Relaxed structures: BaCaGe4O10

In BaCaGe4O10, every O atom was replaced by S or Se. Each began in the structure of BaCaGe4O10, and the atoms and the lattice relaxed within its symmetry.

BaCaGe4S10 (P1), relaxed in PBEsol:
16
Lattice="6.9149 0.2311 0.1361 -1.8163 6.6324 0.2143 -1.7777 -2.6494 7.5422" pbc="T T T"
Ge 0.279 0.214 0.175
S 2.229 1.416 0.411
S 5.463 2.085 0.874
Ba 0.866 3.772 1.955
S -1.829 5.24 1.996
Ge 3.742 1.501 2.182
S 3.857 -0.412 3.252
S 3.271 2.942 3.74
Ge -0.73 -0.979 3.948
S 0.091 1.177 4.139
S -0.468 4.609 4.824
Ca 2.6 0.673 5.649
S 4.788 -1.248 5.821
Ge -0.492 2.616 5.874
S -2.425 2.136 6.862
S 1.115 2.433 7.319

BaCaGe4Se10 (P1), relaxed in PBEsol:
16
Lattice="7.3188 0.0408 0.1991 -2.1245 7.1033 0.15 -1.7254 -2.8273 8.0628" pbc="T T T"
Ge 0.198 0.123 0.127
Se 2.149 1.812 0.21
Se 5.699 2.132 0.874
Ba 0.596 4.166 1.931
Ge 3.711 1.597 2.009
Se 4.572 5.25 2.682
Se 3.472 -0.239 3.403
Se 3.384 3.356 3.65
Se 0.562 1.126 4.489
Ge -0.106 -1.23 4.606
Se -0.127 4.73 5.224
Se 5.32 -1.559 6.159
Ge -0.351 2.526 6.3
Ca 2.817 0.328 6.389
Se -2.487 2.22 7.143
Se 1.329 2.508 7.918
